In4B2P5Sb (P3m1)

In4B2P5Sb was derived from Ga4B2P5Sb (P3m1; itself made from GaP by substitution) by replacing Ga by In.

How was it computed?
The geometry is from r2SCAN (VASP, 520 eV cutoff) under symmetry constraints. Values from PBEsol (VASP) and the machine-learned potential PET-OMat-S follow a separate relaxation.

Computing times, on virtual CPUs of a shared Intel Xeon server
Method | k-points | One run
r2SCAN (VASP) | 9×9×2 | 3 min on 4 CPUs
PBEsol (VASP) | 9×9×2 | 3.1 min on 2 CPUs
rMS-RPBEl (VASP) | 9×9×2 | 6.1 min on 2 CPUs
M06-SX (VASP) | 8×8×2 | 26 min on 16 CPUs
HSE06 (VASP) | 8×8×2 | 23 min on 16 CPUs
PET-OMat-S | n/a | under 1 s on 1 CPU
One run is the wall time to compute the 12-atom cell from scratch, at fixed geometry with those k-points, plus any analysis of its bands, orbitals and charges, which differs between methods. M06-SX (VASP) takes its exact exchange from every second k-point along each axis. HSE06 (VASP) takes its exact exchange from every second k-point along each axis.

A machine-learned potential finds that this structure, once disturbed, distorts and gains at least 55 meV per atom. The formation energy's elemental references include orthorhombic P. The density of states is a broadened average over interpolated bands, and can be 20% or more from the value at the Fermi level itself.

Where are the atoms?
The crystal is trigonal (P3m1). Its primitive cell in POSCAR format:
In4B2P5Sb
1.0
3.941 0 0
-1.9705 3.413 0
0 0 19.8375
B P In Sb
2 5 4 1
Direct
0.6667 0.3333 0.3527
0 0 0.4788
0 0 0.1455
0.3333 0.6667 0.3247
0.6667 0.3333 0.4501
0 0 0.5774
0.6667 0.3333 0.9675
0 0 0.0193
0.3333 0.6667 0.1972
0.3333 0.6667 0.6265
0.6667 0.3333 0.8423
0.3333 0.6667 0.7681

What is known of its stability?
At 0 K, PET-OMat-S finds almost no stiffness against one strain. In r2SCAN it is unstable against its elements.

What does the calculation predict?
Property | r2SCAN | PBEsol | PET-OMat-S
Formation energy (eV/atom) | 0.092 | 0.192 | 0.170
Volume per atom (Å³) | 22.24 | 21.75 | 22.20
Density of states within 0.4 eV of E_F (states/eV per atom) | 0.10 | 0.15 | n/a

It has no band gap in r2SCAN. It has none in M06-SX or HSE06 either. With 12×12×3 k-points in place of 9×9×2, r2SCAN gives a density of states within 0.4 eV of E_F of 0.13 states/eV per atom.